Computed properties of YAuC2 (Amm2)

This crystal was derived from YRhC2 (Amm2) by replacing Rh by Au.

Method
We optimised the atoms and lattice with plane-wave r2SCAN in our DFT code, keeping the symmetry. For comparison we relaxed it with PBEsol (our DFT code).

Computing times, on virtual CPUs of a shared AMD EPYC server
Method | k-points | One run
r2SCAN (our DFT code) | 11×10×10 | 41 s on 1 CPU
PBEsol (our DFT code) | 11×10×10 | 33 s on 1 CPU
SCAN (GPAW) | 11×10×10 | not given
SCAN+rVV10 (VASP) | 11×10×10 | not given
HSE06 (our DFT code) | 9×8×8 | 1.9 min on 2 CPUs
HISS (our DFT code) | 9×8×8 | 2.1 min on 2 CPUs
One run is the wall time to compute the 4-atom cell from scratch, at fixed geometry with those k-points, plus any analysis of its bands, orbitals and charges, which differs between methods.

A machine-learned potential finds that this structure, once disturbed, distorts and gains at least 142 meV per atom. The formation energy's elemental references include diamond-cubic C. The plasma energy is the unscreened one, from the bands' slopes on the Fermi surface, which was sampled on a fine grid of its own, and not on the k-mesh. It is not the plasmon's energy, which is shifted by transitions between bands. Among metals that have been measured, Drude fits to optical data mostly come within 10% of such values for simple and noble metals. They are up to about 40% lower for transition metals and their compounds, and lower still for strongly correlated ones. The mean over directions is a root mean square. Spin-orbit coupling can matter with Au: in tests on metals with 5d elements, it lowered the plasma energy by 5% typically and 17% at most. The product ρλ of resistivity and mean free path follows from the Fermi surface alone, which was sampled on a fine grid of its own, and not on the k-mesh. It assumes one mean free path λ for all electrons, and gives neither ρ nor λ by itself. The smaller it is, the less resistivity a thin film's or wire's surfaces add. As a guide to real films it is rough: among metals that have been measured, fits to resistivity against thickness match it for some, and are larger for most, at times tenfold. The mean over directions is a harmonic one. Spin-orbit coupling can matter with Au: in tests on W and Pt, it raised ρλ by 10 to 25%.

Properties
Property | Method and value
Formation energy (eV/atom) | r2SCAN gives 0.150, PBEsol gives 0.208
Volume per atom (Å³) | r2SCAN gives 14.77, PBEsol gives 14.06
Drude plasma energy (mean over directions), in eV | r2SCAN gives 3.44, PBEsol gives 3.73
Resistivity times mean free path, ρλ (mean over directions), in 10⁻¹⁶ Ω m² | r2SCAN gives 24.4, PBEsol gives 19.9

It has no band gap in r2SCAN, and the states at the Fermi level are mainly Y d and C p. It has none in HSE06 or HISS either.

Stability
At 0 K, PBEsol finds it unstable, with imaginary vibration at the zone centre (down to 253i cm⁻¹). In r2SCAN it is unstable against its elements.

Structure
The crystal is orthorhombic (Amm2). Its primitive cell in POSCAR format:
YAuC2
1.0
3.5491 0 0
0 2.2976 3.6232
0 -2.2976 3.6232
C Y Au
2 1 1
Direct
0.5 0.1733 0.4659
0.5 0.4659 0.1733
0 0.9839 0.9839
0.5 0.6235 0.6235